Monoclinic Pb2HgS2Te from first principles

Pb2HgS2Te was derived from Cd2HgS2Te (Cm; itself made from CdS by substitution) by replacing Cd by Pb.

We optimised the atoms and lattice with plane-wave PBEsol in VASP, keeping the symmetry. We then ran the hybrid HSE06 (VASP) on the result. For comparison we relaxed it with the machine-learned potential PET-MAD-S 1.6.

Computing times, on virtual CPUs of a shared Intel Xeon server
Method | k-points | One run
PBEsol (VASP) | 6×6×5 | not given
r2SCAN (VASP) | 6×6×5 | not given
TASK (GPAW) | 6×6×5 | 4.6 min on 6 CPUs
CAM-B3LYP (VASP) | 4×4×3 | not given
HSE06 (VASP) | 4×4×3 | not given
PET-MAD-S 1.6 | n/a | under 1 s on 1 CPU
One run is the wall time to compute the 6-atom cell from scratch, at fixed geometry with those k-points, plus any analysis of its bands, orbitals and charges, which differs between methods.

The cell's proportions changed by 74% as it relaxed. Spin-orbit coupling is left out of the properties listed below, though the crystal holds Hg, Pb and Te. The formation energy's elemental references include the S8 molecule.

data_Pb2HgS2Te
_symmetry_space_group_name_H-M 'Cm'
_symmetry_Int_Tables_number 8
_cell_length_a 17.467
_cell_length_b 4.335
_cell_length_c 4.605
_cell_angle_alpha 90
_cell_angle_beta 102.74
_cell_angle_gamma 90
loop_
_atom_site_label
_atom_site_fract_x
_atom_site_fract_y
_atom_site_fract_z
S1 0.4978 0 0.3218
S2 0.1529 0 0.9639
Pb1 0.3335 0 0.1829
Pb2 0.6557 0 0.5791
Te1 0.851 0 0.6735
Hg1 0.0092 0 0.0287

Method | Band gap (eV) | Formation energy (eV/atom) | Volume per atom (Å³) | Bulk modulus (GPa)
PBEsol | 0.32 | −0.296 | 28.34 | 33
HSE06 | 0.85 | n/a | n/a | n/a
PET-MAD-S 1.6 | n/a | −0.431 | 30.42 | 21

In PBEsol the gap is indirect; the valence edge is mainly Te p, S p and Pb s; the conduction edge is mainly Hg s and S p. CAM-B3LYP typically makes a semiconductor's gap 2.5 eV too wide. The hybrid CAM-B3LYP in the program VASP disagrees on the band gap, giving 3.38 eV.

At 0 K, PBEsol finds no imaginary vibration at the zone centre.